Relaxed structures: Ta2Mo2CN

Films of Ta2Mo2CN with (100) faces were cut to different thicknesses. Each has the bulk's composition, and bare surfaces. Indices refer to the conventional cell of the ordered crystal (I-4m2). The in-plane lattice was held at the bulk's, and all atoms relaxed.

The (100) surface of Ta2Mo2CN (I-4m2), 4.3 Å film, relaxed in PBEsol:
12
Lattice="8.0261 0 0 0 4.3336 0 0 0 15.167" pbc="T T F"
C 7.917 2.167 6.136
N 2.087 0 6.401
Ta 7.991 0 6.49
Mo 1.962 2.167 6.563
Ta 4.21 0 6.743
Mo 5.932 2.167 6.711
Ta 0.197 2.167 8.424
Mo 1.919 0 8.456
Mo 5.975 0 8.604
Ta 3.978 2.167 8.677
N 6.1 2.167 8.766
C 3.904 0 9.031

The (100) surface of Ta2Mo2CN (I-4m2), 4.3 Å film, relaxed in r2SCAN:
12
Lattice="8.0233 0 0 0 4.3683 0 0 0 15.167" pbc="T T F"
C 7.906 2.184 6.135
N 2.095 0 6.378
Ta 7.991 0 6.482
Mo 1.969 2.184 6.552
Ta 4.22 0 6.74
Mo 5.906 2.184 6.71
Ta 0.208 2.184 8.427
Mo 1.895 0 8.457
Mo 5.98 0 8.615
Ta 3.979 2.184 8.685
N 6.106 2.184 8.789
C 3.895 0 9.032

The (100) surface of Ta2Mo2CN (I-4m2), 6.5 Å film, relaxed in PBEsol:
18
Lattice="8.0261 0 0 0 4.3336 0 0 0 17.3341" pbc="T T F"
C 7.941 2.167 6.293
N 2.066 0 6.419
Ta 8.003 0 6.544
Ta 4.15 0 6.616
Mo 1.966 2.167 6.598
Mo 5.906 2.167 6.657
Mo 1.919 0 8.667
C 4.072 0 8.667
Mo 6.268 0 8.667
Ta 0.093 2.167 8.667
Ta 3.831 2.167 8.667
N 6.022 2.167 8.667
Ta 4.15 0 10.718
Mo 1.966 2.167 10.737
Mo 5.906 2.167 10.677
Ta 8.003 0 10.79
N 2.066 0 10.915
C 7.941 2.167 11.042

The (100) surface of Ta2Mo2CN (I-4m2), 6.5 Å film, relaxed in r2SCAN:
18
Lattice="8.0233 0 0 0 4.3683 0 0 0 17.3341" pbc="T T F"
C 7.928 2.184 6.263
N 2.069 0 6.383
Ta 8.002 0 6.505
Ta 4.152 0 6.617
Mo 1.97 2.184 6.565
Mo 5.891 2.184 6.649
Mo 1.868 0 8.667
C 4.077 0 8.667
Mo 6.319 0 8.667
Ta 0.124 2.184 8.667
Ta 3.803 2.184 8.667
N 6.023 2.184 8.667
Ta 4.152 0 10.717
Mo 5.891 2.184 10.685
Ta 8.002 0 10.829
Mo 1.97 2.184 10.769
N 2.069 0 10.951
C 7.928 2.184 11.071

The (100) surface of Ta2Mo2CN (I-4m2), 8.7 Å film, relaxed in PBEsol:
24
Lattice="8.0261 0 0 0 4.3336 0 0 0 19.5011" pbc="T T F"
C 7.943 2.167 6.257
N 2.068 0 6.416
Ta 7.992 0 6.542
Ta 4.151 0 6.63
Mo 1.969 2.167 6.605
Mo 5.93 2.167 6.677
Mo 1.893 0 8.626
C 4.037 0 8.697
Mo 6.187 0 8.655
Ta 0.096 2.167 8.653
Ta 3.891 2.167 8.699
N 6.015 2.167 8.701
N 2.002 0 10.801
Ta 4.109 0 10.848
Ta 7.904 0 10.802
C 0.024 2.167 10.804
Mo 2.173 2.167 10.846
Mo 5.906 2.167 10.875
Mo 1.917 0 12.825
Mo 5.982 0 12.896
Ta 0.138 2.167 12.872
Ta 3.979 2.167 12.959
N 6.081 2.167 13.085
C 3.929 0 13.244

The (100) surface of Ta2Mo2CN (I-4m2), 8.7 Å film, relaxed in r2SCAN:
24
Lattice="8.0233 0 0 0 4.3683 0 0 0 19.5011" pbc="T T F"
C 7.924 2.184 6.233
N 2.072 0 6.371
Ta 7.993 0 6.511
Ta 4.152 0 6.612
Mo 1.975 2.184 6.572
Mo 5.901 2.184 6.653
Mo 1.86 0 8.61
Mo 6.227 0 8.638
Ta 0.111 2.184 8.649
C 4.042 0 8.685
Ta 3.878 2.184 8.683
N 6.016 2.184 8.69
N 2.004 0 10.811
Ta 7.889 0 10.819
C 0.03 2.184 10.816
Ta 4.123 0 10.852
Mo 2.215 2.184 10.864
Mo 5.872 2.184 10.891
Mo 1.89 0 12.848
Mo 5.987 0 12.929
Ta 0.14 2.184 12.889
Ta 3.982 2.184 12.99
N 6.083 2.184 13.13
C 3.913 0 13.268
